Crystal record: B3AlN3As (Pm)

B3AlN3As was derived from Ga3AlN3As (Pm; itself made from GaN by substitution) by replacing Ga by B.

We optimised the atoms and lattice with plane-wave r2SCAN in our DFT code, keeping the symmetry. For comparison we relaxed it with the hybrid HSE06 (our DFT code) and the machine-learned potential MACE-MPA-0.

Computing times, on virtual CPUs of a shared AMD EPYC server
Method | k-points | One run
r2SCAN (our DFT code) | 7×12×7 | 75 s on 1 CPU
r2SCAN-L (VASP) | 7×12×7 | not given
SCAN (VASP) | 7×12×7 | not given
HSE06 (our DFT code) | 7×11×7 | 79 s on 4 CPUs
MACE-MPA-0 | n/a | under 1 s on 1 CPU
One run is the wall time to compute the 8-atom cell from scratch, at fixed geometry with those k-points, plus any analysis of its bands, orbitals and charges, which differs between methods.

The cell's proportions changed by 38% as it relaxed. HSE06 tends to make a metal's bands too wide and its moments too large, so a GGA is often nearer to measurement. The density of states is a broadened average over interpolated bands, and can be 20% or more from the value at the Fermi level itself.

Property | r2SCAN | HSE06 | MACE-MPA-0
Formation energy (eV/atom) | −0.601 | −0.530 | −0.589
Volume per atom (Å³) | 10.03 | 9.99 | 10.75
Density of states within 0.4 eV of E_F (states/eV per atom) | 0.13 | 0.11 | n/a

It has no band gap in r2SCAN. It has none in HSE06 either. Local-orbital LDA in the program CP2K disagrees on the formation energy, giving −0.785 eV/atom.

At 0 K, r2SCAN finds no imaginary vibration at the zone centre, though PBEsol in our DFT code finds it unstable against strain.

The crystal is monoclinic, Pm (No. 6), with a = 5.026 Å, b = 2.679 Å, c = 6.132 Å, β = 103.7°. Its sites are N 1b (0.798, 1/2, 0.701), 1a (0.935, 0, 0.271), 1b (0.386, 1/2, 0.359); Al 1a (0.549, 0, 0.216); B 1b (0.493, 1/2, 0.610), 1a (0.927, 0, 0.731), 1b (0.073, 1/2, 0.296); As 1a (0.339, 0, 0.816).